Relaxed structures: Sr2Au4Al3Ge

One point defect at a time was put into Sr2Au4Al3Ge: Al vacancy (4-fold site); Al-on-Ge antisite. The perfect cell has 40 atoms. Its lattice was held, and the atoms relaxed.

A neutral Al vacancy (4-fold site) in Sr2Au4Al3Ge (P-4m2), 40-atom cell, relaxed in r2SCAN:
{"group": "I-4m2", "cell": {"a": 8.992, "c": 21.039}, "sites": [["Al", "2d", 0, 0.5, 0.75], ["Al", "4e", 0, 0, 0.2545], ["Al", "8i", 0, 0.2481, 0.5619], ["Al", "8i", 0, 0.25, 0.0609], ["Au", "2a", 0, 0, 0], ["Au", "2b", 0, 0, 0.5], ["Au", "4f", 0, 0.5, 0.0008], ["Au", "8g", 0.2488, 0.2488, 0.5], ["Au", "8i", 0, 0.2364, 0.1826], ["Au", "8i", 0, 0.2526, 0.6839], ["Ge", "8h", 0.2476, 0.2524, 0.25], ["Sr", "8i", 0, 0.2513, 0.8738], ["Sr", "8i", 0, 0.259, 0.3694]]}

A neutral Al vacancy (4-fold site) in Sr2Au4Al3Ge (P-4m2), 40-atom cell, relaxed in PBEsol:
{"group": "I-4m2", "cell": {"a": 8.929, "c": 20.918}, "sites": [["Al", "2d", 0, 0.5, 0.75], ["Al", "4e", 0, 0, 0.2542], ["Al", "8i", 0, 0.2483, 0.5625], ["Al", "8i", 0, 0.2501, 0.0617], ["Au", "2a", 0, 0, 0], ["Au", "2b", 0, 0, 0.5], ["Au", "4f", 0, 0.5, 0.0005], ["Au", "8g", 0.2491, 0.2491, 0.5], ["Au", "8i", 0, 0.2387, 0.1834], ["Au", "8i", 0, 0.2525, 0.6842], ["Ge", "8h", 0.2473, 0.2527, 0.25], ["Sr", "8i", 0, 0.251, 0.8737], ["Sr", "8i", 0, 0.2585, 0.3698]]}

A neutral Al-on-Ge antisite in Sr2Au4Al3Ge (P-4m2), 40-atom cell, relaxed in r2SCAN:
{"group": "I-4m2", "cell": {"a": 8.992, "c": 21.039}, "sites": [["Al", "2a", 0, 0, 0], ["Al", "8g", 0.2451, 0.2451, 0], ["Al", "8i", 0, 0.2492, 0.189], ["Al", "8i", 0, 0.2498, 0.6878], ["Au", "2c", 0, 0.5, 0.25], ["Au", "2d", 0, 0.5, 0.75], ["Au", "4e", 0, 0, 0.2513], ["Au", "8h", 0.2496, 0.2504, 0.75], ["Au", "8i", 0, 0.2442, 0.0668], ["Au", "8i", 0, 0.2507, 0.5649], ["Ge", "2b", 0, 0, 0.5], ["Ge", "4f", 0, 0.5, 0.0017], ["Sr", "8i", 0, 0.2499, 0.3771], ["Sr", "8i", 0, 0.2531, 0.875]]}

A neutral Al-on-Ge antisite in Sr2Au4Al3Ge (P-4m2), 40-atom cell, relaxed in PBEsol:
{"group": "I-4m2", "cell": {"a": 8.929, "c": 20.918}, "sites": [["Al", "2d", 0, 0.5, 0.75], ["Al", "8h", 0.2459, 0.2541, 0.75], ["Al", "8i", 0, 0.25, 0.4372], ["Al", "8i", 0, 0.2508, 0.9385], ["Au", "2a", 0, 0, 0], ["Au", "2b", 0, 0, 0.5], ["Au", "4f", 0, 0.5, 0.0013], ["Au", "8g", 0.2495, 0.2495, 0.5], ["Au", "8i", 0, 0.2493, 0.3149], ["Au", "8i", 0, 0.2549, 0.8167], ["Ge", "2c", 0, 0.5, 0.25], ["Ge", "4e", 0, 0, 0.2483], ["Sr", "8i", 0, 0.2473, 0.6251], ["Sr", "8i", 0, 0.2502, 0.1269]]}
